Computed properties of In2BN2P (P3m1)

This crystal was built from In2GaN2P (P3m1; itself made from InN by substitution) by replacing Ga by B.

The geometry is from r2SCAN (VASP, 520 eV cutoff) under symmetry constraints. Values from PBEsol (VASP) and the machine-learned potential PET-MAD-S 1.6 follow a separate relaxation.

Computing times, on virtual CPUs of a shared Intel Xeon server
Method | k-points | One run
r2SCAN (VASP) | 13×13×4 | 1.9 min on 2 CPUs
PBEsol (VASP) | 13×13×4 | 79 s on 1 CPU
LAK (VASP) | 13×13×4 | 4.8 min on 1 CPU
PET-MAD-S 1.6 | n/a | under 1 s on 1 CPU
One run is the wall time to compute the 6-atom cell from scratch, at fixed geometry with those k-points, plus any analysis of its bands, orbitals and charges, which differs between methods.

A machine-learned potential finds that this structure, once disturbed, distorts and gains at least 502 meV per atom. The formation energy's elemental references include orthorhombic P. The density of states is a broadened average over interpolated bands, and can be 20% or more from the value at the Fermi level itself.

{"space_group": "P3m1 (No. 156)", "abc_angstrom": [3.464, 3.464, 8.79], "angles": [90, 90, 120], "sites": [["N", "1a", 0, 0, 0.7353], ["N", "1b", 0.3333, 0.6667, 0.0729], ["P", "1c", 0.6667, 0.3333, 0.4668], ["B", "1c", 0.6667, 0.3333, 0.6832], ["In", "1a", 0, 0, 0.9793], ["In", "1b", 0.3333, 0.6667, 0.3125]]}

At 0 K, PET-MAD-S 1.6 finds it unstable, with imaginary vibration at the zone centre (down to 180i cm⁻¹). In r2SCAN it is unstable against its elements.

Property | Method and value
Formation energy (eV/atom) | r2SCAN gives 0.547, PBEsol gives 0.568, PET-MAD-S 1.6 gives 0.526
Volume per atom (Å³) | r2SCAN gives 15.22, PBEsol gives 14.75, PET-MAD-S 1.6 gives 14.83
Density of states at E_F (states/eV per atom) | r2SCAN gives 0.14, PBEsol gives 0.27

It has no band gap in r2SCAN, and the states at the Fermi level are mainly P p and N p.